Relaxed structures: Ag2CuAl9

In Ag2CuAl9, every Ag atom was replaced by Ti, Ru or Rh. Each began in the structure of Ag2CuAl9, and the atoms and the lattice relaxed within its symmetry.

Ag2CuAl9 (P-3m1), relaxed in PBEsol (our DFT code):
{"group": "P-3m1", "cell": {"a": 5.711, "c": 6.747}, "sites": [["Ag", "2d", "1/3", "2/3", 0.6608], ["Al", "3e", 0, 0.5, 0], ["Al", "6i", 0.1632, 0.3264, 0.3266], ["Cu", "1a", 0, 0, 0]]}

Ag2CuAl9 (P-3m1), relaxed in LDA (VASP):
{"group": "P-3m1", "cell": {"a": 5.673, "c": 6.686}, "sites": [["Ag", "2d", "1/3", "2/3", 0.6608], ["Al", "3e", 0, 0.5, 0], ["Al", "6i", 0.1631, 0.3262, 0.3267], ["Cu", "1a", 0, 0, 0]]}

Ag2CuAl9 (P-3m1), relaxed in r2SCAN-L (VASP):
{"group": "P-3m1", "cell": {"a": 5.708, "c": 6.759}, "sites": [["Ag", "2d", "1/3", "2/3", 0.6603], ["Al", "3e", 0, 0.5, 0], ["Al", "6i", 0.1629, 0.3259, 0.3261], ["Cu", "1a", 0, 0, 0]]}

Ag2CuAl9 (P-3m1), relaxed in r2SCAN+SOC (our DFT code):
{"group": "P-3m1", "cell": {"a": 5.7, "c": 6.78}, "sites": [["Ag", "2d", "1/3", "2/3", 0.6609], ["Al", "3e", 0, 0.5, 0], ["Al", "6i", 0.1633, 0.3265, 0.3264], ["Cu", "1a", 0, 0, 0]]}

Ag2CuAl9 (P-3m1), relaxed in HSE06 (our DFT code):
{"group": "P-3m1", "cell": {"a": 5.766, "c": 6.788}, "sites": [["Ag", "2d", "1/3", "2/3", 0.6599], ["Al", "3e", 0, 0.5, 0], ["Al", "6i", 0.163, 0.326, 0.3267], ["Cu", "1a", 0, 0, 0]]}

Ag2CuAl9 (P-3m1), relaxed in HSE12s (our DFT code):
{"group": "P-3m1", "cell": {"a": 5.77, "c": 6.798}, "sites": [["Ag", "2d", "1/3", "2/3", 0.6599], ["Al", "3e", 0, 0.5, 0], ["Al", "6i", 0.1631, 0.3261, 0.3268], ["Cu", "1a", 0, 0, 0]]}

Ag2CuAl9 (P-3m1), relaxed in WC (SIESTA):
{"group": "P-3m1", "cell": {"a": 5.721, "c": 6.767}, "sites": [["Ag", "2d", "1/3", "2/3", 0.6594], ["Al", "3e", 0, 0.5, 0], ["Al", "6i", 0.1631, 0.3262, 0.3263], ["Cu", "1a", 0, 0, 0]]}

Ti2CuAl9 (P-3m1), relaxed in PBEsol (our DFT code):
{"group": "P-3m1", "cell": {"a": 5.523, "c": 6.947}, "sites": [["Al", "3e", 0, 0.5, 0], ["Al", "6i", 0.1651, 0.3302, 0.3307], ["Cu", "1a", 0, 0, 0], ["Ti", "2d", "1/3", "2/3", 0.664]]}

Ti2CuAl9 (P-3m1), relaxed in LDA (VASP):
{"group": "P-3m1", "cell": {"a": 5.48, "c": 6.894}, "sites": [["Al", "3e", 0, 0.5, 0], ["Al", "6i", 0.1651, 0.3303, 0.3307], ["Cu", "1a", 0, 0, 0], ["Ti", "2d", "1/3", "2/3", 0.6637]]}

Ti2CuAl9 (P-3m1), relaxed in r2SCAN-L (VASP):
{"group": "P-3m1", "cell": {"a": 5.512, "c": 6.93}, "sites": [["Al", "3e", 0, 0.5, 0], ["Al", "6i", 0.1652, 0.3304, 0.3307], ["Cu", "1a", 0, 0, 0], ["Ti", "2d", "1/3", "2/3", 0.6639]]}

Ti2CuAl9 (P-3m1), relaxed in r2SCAN+SOC (our DFT code):
{"group": "P-3m1", "cell": {"a": 5.531, "c": 6.947}, "sites": [["Al", "3e", 0, 0.5, 0], ["Al", "6i", 0.1653, 0.3305, 0.3309], ["Cu", "1a", 0, 0, 0], ["Ti", "2d", "1/3", "2/3", 0.6645]]}

Ti2CuAl9 (P-3m1), relaxed in HSE06 (our DFT code):
{"group": "P-3m1", "cell": {"a": 5.536, "c": 6.997}, "sites": [["Al", "3e", 0, 0.5, 0], ["Al", "6i", 0.1657, 0.3314, 0.3334], ["Cu", "1a", 0, 0, 0], ["Ti", "2d", "1/3", "2/3", 0.6681]]}

Ti2CuAl9 (P-3m1), relaxed in HSE12s (our DFT code):
{"group": "P-3m1", "cell": {"a": 5.536, "c": 6.992}, "sites": [["Al", "3e", 0, 0.5, 0], ["Al", "6i", 0.1659, 0.3318, 0.3343], ["Cu", "1a", 0, 0, 0], ["Ti", "2d", "1/3", "2/3", 0.6695]]}

Ru2CuAl9 (P-3m1), relaxed in PBEsol (our DFT code):
{"group": "P-3m1", "cell": {"a": 5.4, "c": 6.769}, "sites": [["Al", "3e", 0, 0.5, 0], ["Al", "6i", 0.1681, 0.3361, 0.3383], ["Cu", "1a", 0, 0, 0], ["Ru", "2d", "1/3", "2/3", 0.6842]]}

Ru2CuAl9 (P-3m1), relaxed in LDA (VASP):
{"group": "P-3m1", "cell": {"a": 5.364, "c": 6.727}, "sites": [["Al", "3e", 0, 0.5, 0], ["Al", "6i", 0.168, 0.336, 0.3382], ["Cu", "1a", 0, 0, 0], ["Ru", "2d", "1/3", "2/3", 0.6841]]}

Ru2CuAl9 (P-3m1), relaxed in r2SCAN-L (VASP):
{"group": "P-3m1", "cell": {"a": 5.401, "c": 6.756}, "sites": [["Al", "3e", 0, 0.5, 0], ["Al", "6i", 0.1679, 0.3358, 0.3382], ["Cu", "1a", 0, 0, 0], ["Ru", "2d", "1/3", "2/3", 0.6827]]}

Ru2CuAl9 (P-3m1), relaxed in r2SCAN+SOC (our DFT code):
{"group": "P-3m1", "cell": {"a": 5.405, "c": 6.761}, "sites": [["Al", "3e", 0, 0.5, 0], ["Al", "6i", 0.1681, 0.3363, 0.3384], ["Cu", "1a", 0, 0, 0], ["Ru", "2d", "1/3", "2/3", 0.6839]]}

Ru2CuAl9 (P-3m1), relaxed in HSE06 (our DFT code):
{"group": "P-3m1", "cell": {"a": 5.399, "c": 6.805}, "sites": [["Al", "3e", 0, 0.5, 0], ["Al", "6i", 0.1687, 0.3374, 0.3401], ["Cu", "1a", 0, 0, 0], ["Ru", "2d", "1/3", "2/3", 0.6856]]}

Ru2CuAl9 (P-3m1), relaxed in HSE12s (our DFT code):
{"group": "P-3m1", "cell": {"a": 5.396, "c": 6.785}, "sites": [["Al", "3e", 0, 0.5, 0], ["Al", "6i", 0.1687, 0.3375, 0.3402], ["Cu", "1a", 0, 0, 0], ["Ru", "2d", "1/3", "2/3", 0.6845]]}

Ru2CuAl9 (P-3m1), relaxed in WC (SIESTA):
{"group": "P-3m1", "cell": {"a": 5.421, "c": 6.786}, "sites": [["Al", "3e", 0, 0.5, 0], ["Al", "6i", 0.1678, 0.3356, 0.3377], ["Cu", "1a", 0, 0, 0], ["Ru", "2d", "1/3", "2/3", 0.6835]]}

Rh2CuAl9 (P-3m1), relaxed in PBEsol (our DFT code):
{"group": "P-3m1", "cell": {"a": 5.444, "c": 6.738}, "sites": [["Al", "3e", 0, 0.5, 0], ["Al", "6i", 0.1657, 0.3315, 0.3322], ["Cu", "1a", 0, 0, 0], ["Rh", "2d", "1/3", "2/3", 0.6577]]}

Rh2CuAl9 (P-3m1), relaxed in LDA (VASP):
{"group": "P-3m1", "cell": {"a": 5.407, "c": 6.694}, "sites": [["Al", "3e", 0, 0.5, 0], ["Al", "6i", 0.1656, 0.3312, 0.3319], ["Cu", "1a", 0, 0, 0], ["Rh", "2d", "1/3", "2/3", 0.6571]]}

Rh2CuAl9 (P-3m1), relaxed in r2SCAN-L (VASP):
{"group": "P-3m1", "cell": {"a": 5.442, "c": 6.735}, "sites": [["Al", "3e", 0, 0.5, 0], ["Al", "6i", 0.1656, 0.3312, 0.3315], ["Cu", "1a", 0, 0, 0], ["Rh", "2d", "1/3", "2/3", 0.6576]]}

Rh2CuAl9 (P-3m1), relaxed in r2SCAN+SOC (our DFT code):
{"group": "P-3m1", "cell": {"a": 5.439, "c": 6.745}, "sites": [["Al", "3e", 0, 0.5, 0], ["Al", "6i", 0.1658, 0.3315, 0.3324], ["Cu", "1a", 0, 0, 0], ["Rh", "2d", "1/3", "2/3", 0.6602]]}

Rh2CuAl9 (P-3m1), relaxed in HSE06 (our DFT code):
{"group": "P-3m1", "cell": {"a": 5.465, "c": 6.761}, "sites": [["Al", "3e", 0, 0.5, 0], ["Al", "6i", 0.1655, 0.331, 0.3318], ["Cu", "1a", 0, 0, 0], ["Rh", "2d", "1/3", "2/3", 0.6478]]}

Rh2CuAl9 (P-3m1), relaxed in HSE12s (our DFT code):
{"group": "P-3m1", "cell": {"a": 5.462, "c": 6.757}, "sites": [["Al", "3e", 0, 0.5, 0], ["Al", "6i", 0.1656, 0.3313, 0.3322], ["Cu", "1a", 0, 0, 0], ["Rh", "2d", "1/3", "2/3", 0.6463]]}
